Relaxed structures: PdNiGe2

A uniaxial stress strained PdNiGe2 along [010]. Positive strain is tensile. Indices refer to the conventional cell of the ordered crystal (P21/m). The atoms and the rest of the lattice relaxed, so that the only stress is the imposed one.

PdNiGe2 (P21/m), -0.75% uniaxial strain along [010], relaxed in PBEsol (VASP):
{"group": "P2_1/m", "cell": {"a": 5.536, "b": 3.483, "c": 6.013, "beta": 90.33}, "sites": [["Ge", "2e", 0.1704, 0.25, 0.4134], ["Ge", "2e", 0.2916, 0.75, 0.9199], ["Ni", "2e", 0.0075, 0.25, 0.8099], ["Pd", "2e", 0.4968, 0.75, 0.3068]]}

PdNiGe2 (P21/m), -1.5% uniaxial strain along [010], relaxed in PBEsol (VASP):
{"group": "P2_1/m", "cell": {"a": 5.552, "b": 3.456, "c": 6.034, "beta": 90.36}, "sites": [["Ge", "2e", 0.1705, 0.25, 0.4147], ["Ge", "2e", 0.2917, 0.75, 0.9215], ["Ni", "2e", 0.0074, 0.25, 0.81], ["Pd", "2e", 0.497, 0.75, 0.3067]]}

PdNiGe2 (P21/m), -2.25% uniaxial strain along [010], relaxed in PBEsol (VASP):
{"group": "P2_1/m", "cell": {"a": 5.572, "b": 3.43, "c": 6.055, "beta": 90.39}, "sites": [["Ge", "2e", 0.1708, 0.25, 0.416], ["Ge", "2e", 0.2917, 0.75, 0.9231], ["Ni", "2e", 0.0072, 0.25, 0.8101], ["Pd", "2e", 0.4974, 0.75, 0.3066]]}

PdNiGe2 (P21/m), -2.25% uniaxial strain along [010], other dimensions held, relaxed in PBEsol (VASP):
{"group": "P2_1/m", "cell": {"a": 5.522, "b": 3.43, "c": 5.993, "beta": 90.29}, "sites": [["Ge", "2e", 0.1694, 0.25, 0.4148], ["Ge", "2e", 0.2928, 0.75, 0.9218], ["Ni", "2e", 0.0083, 0.25, 0.8109], ["Pd", "2e", 0.4962, 0.75, 0.3074]]}
